Ca2PdZnP2 (P-6m2)

Ca2PdZnP2 was derived from Ca2PdCuP2 (P-6m2) by replacing Cu by Zn.

How was it computed?
Our DFT code relaxed the cell in r2SCAN, with our DFT code's soft PAW datasets, plane waves to 500 eV, Gaussian smearing of 0.1 eV. A copy was also relaxed with PBEsol (our DFT code).

Computing times, on virtual CPUs of a shared AMD EPYC server
Method | k-points | One run
r2SCAN (our DFT code) | 10×10×5 | 35 s on 1 CPU
PBEsol (our DFT code) | 10×10×5 | 20 s on 1 CPU
MS1 (VASP) | 10×10×5 | not given
SCAN (VASP) | 10×10×5 | not given
HSE06 (our DFT code) | 8×8×4 | 44 s on 4 CPUs
HSEsol+SOC (our DFT code) | 8×8×4 | 2.1 min on 12 CPUs
One run is the wall time to compute the 6-atom cell from scratch, at fixed geometry with those k-points, plus any analysis of its bands, orbitals and charges, which differs between methods.

The formation energy's elemental references include orthorhombic P. The plasma energy is the unscreened one, from the bands' slopes on the Fermi surface, which was sampled on a fine grid of its own, and not on the k-mesh. It is not the plasmon's energy, which is shifted by transitions between bands. Among metals that have been measured, Drude fits to optical data mostly come within 10% of such values for simple and noble metals. They are up to about 40% lower for transition metals and their compounds, and lower still for strongly correlated ones. The mean over directions is a root mean square, and can be far from the value in any one direction: here the values in the basal plane and along c differ by a factor of up to 1.7. The product ρλ of resistivity and mean free path follows from the Fermi surface alone, which was sampled on a fine grid of its own, and not on the k-mesh. It assumes one mean free path λ for all electrons, and gives neither ρ nor λ by itself. The smaller it is, the less resistivity a thin film's or wire's surfaces add. As a guide to real films it is rough: among metals that have been measured, fits to resistivity against thickness match it for some, and are larger for most, at times tenfold. The mean over directions is a harmonic one, and can be far from the value in any one direction: here the values in the basal plane and along c differ by a factor of up to 1.8.

Where are the atoms?
The crystal is hexagonal (P-6m2). Its primitive cell in extended XYZ format, in Å:
6
Lattice="4.0837 0 0 -2.0418 3.5366 0 0 0 8.3492" pbc="T T T"
P 0 2.358 4.175
P 2.042 1.179 0
Ca 0 0 1.895
Ca 0 0 6.454
Zn 2.042 1.179 4.175
Pd 0 2.358 0

What does the calculation predict?
Formation energy (eV/atom): r2SCAN gives −0.991, PBEsol gives −0.910
Volume per atom (Å³): r2SCAN gives 20.10, PBEsol gives 19.52
Drude plasma energy (mean over directions), in eV: r2SCAN gives 3.46, PBEsol gives 3.51
Resistivity times mean free path, ρλ (mean over directions), in 10⁻¹⁶ Ω m²: r2SCAN gives 22.8, PBEsol gives 20.7

It has no band gap in r2SCAN. It has none in HSE06 or HSEsol+SOC either.

What is known of its stability?
At 0 K, PBEsol finds an imaginary vibration in a supercell of 192 atoms, which may only come from too few k-points, though PBEsol in the program VASP finds no imaginary vibration at the zone centre.